Relaxed structures: WTi2C2Si

One point defect at a time was put into WTi2C2Si: Si vacancy (next to 3 Ti and 3 W); Si-on-W antisite (3-fold site); H interstitial. The perfect cell has 48 atoms. Its lattice was held, and the atoms relaxed.

A neutral Si vacancy (next to 3 Ti and 3 W) in WTi2C2Si (P3m1), 48-atom cell, relaxed in r2SCAN:
{"group": "P3m1", "cell": {"a": 6.119, "c": 17.679}, "sites": [["C", "1b", "1/3", "2/3", 0.0729], ["C", "1b", "1/3", "2/3", 0.4287], ["C", "1c", "2/3", "1/3", 0.5737], ["C", "1c", "2/3", "1/3", 0.9291], ["C", "3d", 0.167, 0.3339, 0.5748], ["C", "3d", 0.1686, 0.3373, 0.9237], ["C", "3d", 0.3326, 0.1663, 0.0714], ["C", "3d", 0.333, 0.1665, 0.4291], ["Si", "1a", 0, 0, 0.2517], ["Si", "3d", 0.5018, 0.0036, 0.2514], ["Si", "3d", 0.5113, 0.0227, 0.7489], ["Ti", "1a", 0, 0, 0.5013], ["Ti", "1b", "1/3", "2/3", 0.6404], ["Ti", "1c", "2/3", "1/3", 0.1345], ["Ti", "1c", "2/3", "1/3", 0.3663], ["Ti", "3d", 0.002, 0.501, 0.5011], ["Ti", "3d", 0.1662, 0.3323, 0.1369], ["Ti", "3d", 0.1666, 0.3332, 0.3655], ["Ti", "3d", 0.3357, 0.1678, 0.6355], ["W", "1a", 0, 0, 0.0017], ["W", "1b", "1/3", "2/3", 0.8486], ["W", "3d", 0.0081, 0.504, 0.0016], ["W", "3d", 0.3454, 0.1727, 0.861]]}

A neutral Si vacancy (next to 3 Ti and 3 W) in WTi2C2Si (P3m1), 48-atom cell, relaxed in PBEsol:
{"group": "P3m1", "cell": {"a": 6.073, "c": 17.624}, "sites": [["C", "1b", "1/3", "2/3", 0.0723], ["C", "1b", "1/3", "2/3", 0.4289], ["C", "1c", "2/3", "1/3", 0.5734], ["C", "1c", "2/3", "1/3", 0.9279], ["C", "3d", 0.1669, 0.3338, 0.5738], ["C", "3d", 0.1683, 0.3365, 0.9246], ["C", "3d", 0.3327, 0.1663, 0.0722], ["C", "3d", 0.3332, 0.1666, 0.4293], ["Si", "1a", 0, 0, 0.252], ["Si", "3d", 0.501, 0.002, 0.2518], ["Si", "3d", 0.5089, 0.0178, 0.7477], ["Ti", "1a", 0, 0, 0.5012], ["Ti", "1b", "1/3", "2/3", 0.6386], ["Ti", "1c", "2/3", "1/3", 0.1355], ["Ti", "1c", "2/3", "1/3", 0.3665], ["Ti", "3d", 0.0014, 0.5007, 0.501], ["Ti", "3d", 0.1664, 0.3327, 0.1368], ["Ti", "3d", 0.1666, 0.3332, 0.3659], ["Ti", "3d", 0.3346, 0.1673, 0.6352], ["W", "1a", 0, 0, 0.0017], ["W", "1b", "1/3", "2/3", 0.8515], ["W", "3d", 0.0031, 0.5016, 0.0021], ["W", "3d", 0.3427, 0.1713, 0.86]]}

A neutral Si-on-W antisite (3-fold site) in WTi2C2Si (P3m1), 48-atom cell, relaxed in r2SCAN:
48
Lattice="3.0594 -5.299 0 -6.1187 0 0 0 0 -17.6788" pbc="T T T"
W -3.026 -0.02 -17.594
C 0.009 -3.485 -16.399
C -4.626 -0.915 -16.399
C -3.011 -3.561 -16.323
C -1.204 -1.072 -16.036
Si 0.274 -1.925 -15.345
W 1.534 -4.461 -15.246
W -3.018 -1.747 -15.246
W -1.457 -4.458 -15.137
Si -1.521 -2.637 -13.271
Si 1.468 -2.614 -13.284
Si -3.006 -0.031 -13.299
Si -0.007 -0.014 -13.271
Ti -1.545 -4.407 -11.273
Ti -0.024 -1.752 -11.26
Ti 1.512 -4.4 -11.247
Ti -3.081 -1.759 -11.247
C -3.077 -3.523 -10.136
C -0.02 -3.524 -10.143
C -4.607 -0.871 -10.143
C -1.553 -0.87 -10.141
Ti -0.022 -5.286 -8.857
Ti 3.039 -5.287 -8.86
Ti -1.55 -2.639 -8.86
Ti 1.507 -2.637 -8.857
C -1.554 -4.402 -7.579
C 1.508 -4.405 -7.574
C -3.079 -1.753 -7.574
C -0.025 -1.752 -7.574
Ti -3.082 -3.52 -6.458
Ti -0.022 -3.52 -6.461
Ti -4.611 -0.87 -6.461
Ti -1.552 -0.87 -6.45
Si -3.054 -5.277 -4.436
Si -0.055 -5.267 -4.43
Si -1.546 -2.666 -4.436
Si 1.487 -2.625 -4.426
Ti -3.073 -3.525 -2.415
Ti -0.045 -3.512 -2.375
Ti -4.63 -0.855 -2.375
Ti -1.565 -0.863 -2.413
C 1.47 -4.411 -1.316
C -3.093 -1.718 -1.316
C -1.545 -4.407 -1.167
C -0.02 -1.755 -1.21
W -4.519 -2.69 -0.07
W 2.926 -5.234 -0.02
W -1.653 -2.566 -0.02

A neutral Si-on-W antisite (3-fold site) in WTi2C2Si (P3m1), 48-atom cell, relaxed in PBEsol:
48
Lattice="3.0363 -5.2591 0 -6.0726 0 0 0 0 -17.624" pbc="T T T"
W -3.003 -0.019 -17.558
C -3.031 -3.509 -16.321
C -0.005 -3.434 -16.331
C -4.62 -0.908 -16.331
C -1.261 -1.025 -16.056
W -1.495 -4.396 -15.15
W 1.507 -4.394 -15.191
Si 0.198 -1.867 -15.211
W -3.032 -1.738 -15.191
Si -1.499 -2.603 -13.225
Si 1.514 -2.627 -13.208
Si -3.02 -0.01 -13.247
Si -0.013 -0.03 -13.225
Ti -1.532 -4.375 -11.219
Ti 1.505 -4.374 -11.2
Ti -3.05 -1.746 -11.2
Ti -0.014 -1.745 -11.211
C -3.049 -3.499 -10.092
C -0.014 -3.501 -10.099
C -4.566 -0.867 -10.099
C -1.533 -0.868 -10.096
Ti -0.016 -5.25 -8.823
Ti 3.023 -5.252 -8.826
Ti -1.531 -2.622 -8.826
Ti 1.502 -2.621 -8.824
C -1.533 -4.374 -7.557
C 1.502 -4.375 -7.556
C -3.051 -1.743 -7.556
C -0.017 -1.743 -7.551
Ti -3.052 -3.497 -6.449
Ti -0.015 -3.498 -6.44
Ti -4.569 -0.868 -6.44
Ti -1.534 -0.867 -6.435
Si -3.039 -5.227 -4.428
Si -0.033 -5.24 -4.425
Si -1.547 -2.644 -4.428
Si 1.512 -2.626 -4.421
Ti -3.042 -3.503 -2.388
Ti -0.03 -3.493 -2.388
Ti -4.581 -0.857 -2.388
Ti -1.542 -0.863 -2.407
C 1.471 -4.381 -1.29
C -3.061 -1.713 -1.29
C -1.511 -4.387 -1.188
C -0.022 -1.74 -1.245
W -4.536 -2.64 -0.075
W 2.951 -5.227 -0.029
W -1.589 -2.572 -0.029

A neutral H interstitial in WTi2C2Si (P3m1), 48-atom cell, relaxed in r2SCAN:
49
Lattice="3.0594 -5.299 0 -6.1187 0 0 0 0 -17.6788" pbc="T T T"
C -0.037 -3.519 -16.367
C -4.607 -0.858 -16.403
C -1.568 -0.868 -16.367
C -3.085 -3.511 -16.307
W -0.047 -1.757 -15.209
W -1.561 -4.407 -15.135
W 1.509 -4.392 -15.133
W -3.099 -1.744 -15.135
Si -0.034 -5.282 -13.254
Si -1.54 -2.62 -13.254
Si 1.478 -2.614 -13.255
Si -0.026 -0.008 -13.255
Ti -1.561 -4.398 -11.263
Ti 1.499 -4.398 -11.263
Ti -3.091 -1.748 -11.263
Ti -0.032 -1.749 -11.247
C -3.092 -3.515 -10.137
C -0.03 -3.518 -10.135
C -4.618 -0.864 -10.134
C -1.563 -0.863 -10.135
Ti -0.031 -5.281 -8.862
Ti 3.028 -5.277 -8.86
Ti -1.564 -2.633 -8.862
Ti 1.502 -2.634 -8.86
C -1.569 -4.391 -7.576
C 1.506 -4.393 -7.572
C -3.089 -1.758 -7.576
C -0.035 -1.75 -7.591
Ti -0.031 -3.519 -6.468
Ti -4.62 -0.865 -6.481
Ti -1.564 -0.863 -6.468
Ti -3.089 -3.514 -6.416
Si -1.381 -2.527 -4.45
H -3.064 -3.499 -4.422
Si 1.324 -2.504 -4.442
Si -0.008 -0.197 -4.442
Si -3.131 -0.005 -4.442
Ti -3.087 -3.512 -2.478
Ti -0.041 -3.506 -2.407
Ti -4.623 -0.867 -2.355
Ti -1.559 -0.877 -2.407
C 1.512 -4.39 -1.393
C -1.564 -4.404 -1.275
C -3.098 -1.747 -1.275
C -0.039 -1.753 -1.204
W 0.077 -5.218 -0.034
W 2.964 -5.185 -0.036
W -1.652 -2.684 -0.046
W 1.549 -2.735 -0.036

A neutral H interstitial in WTi2C2Si (P3m1), 48-atom cell, relaxed in PBEsol:
49
Lattice="3.0363 -5.2591 0 -6.0726 0 0 0 0 -17.624" pbc="T T T"
C -4.577 -0.854 -16.357
C -3.064 -3.486 -16.282
C -0.034 -3.491 -16.328
C -1.553 -0.86 -16.328
W -1.545 -4.37 -15.105
W 1.488 -4.364 -15.102
W -3.07 -1.729 -15.105
W -0.034 -1.737 -15.15
Si 3.008 -5.256 -13.196
Si -0.032 -5.242 -13.194
Si -1.537 -2.604 -13.195
Si 1.476 -2.602 -13.196
Ti -1.549 -4.364 -11.21
Ti 1.488 -4.364 -11.21
Ti -3.067 -1.735 -11.21
Ti -0.031 -1.735 -11.201
C -3.067 -3.488 -10.09
C -0.03 -3.49 -10.09
C -4.584 -0.858 -10.09
C -1.55 -0.857 -10.09
Ti -0.031 -5.241 -8.827
Ti 3.006 -5.238 -8.825
Ti -1.552 -2.613 -8.826
Ti 1.49 -2.613 -8.825
C -1.556 -4.36 -7.555
C 1.495 -4.36 -7.554
C -3.066 -1.744 -7.555
C -0.032 -1.736 -7.568
Ti -0.03 -3.492 -6.453
Ti -4.584 -0.858 -6.458
Ti -1.552 -0.856 -6.453
Ti -3.067 -3.488 -6.401
Si -0.047 -5.25 -4.435
H -3.063 -3.486 -4.41
Si -1.385 -2.517 -4.442
Si 1.325 -2.507 -4.436
Si -0.022 -0.175 -4.436
Ti -3.065 -3.487 -2.455
Ti -0.037 -3.484 -2.397
Ti -4.589 -0.861 -2.372
Ti -1.548 -0.866 -2.397
C 1.495 -4.36 -1.358
C -1.554 -4.368 -1.288
C -3.073 -1.738 -1.288
C -0.033 -1.736 -1.225
W 0.027 -5.208 -0.054
W 2.963 -5.171 -0.049
W 1.527 -2.683 -0.049
W -1.606 -2.644 -0.048
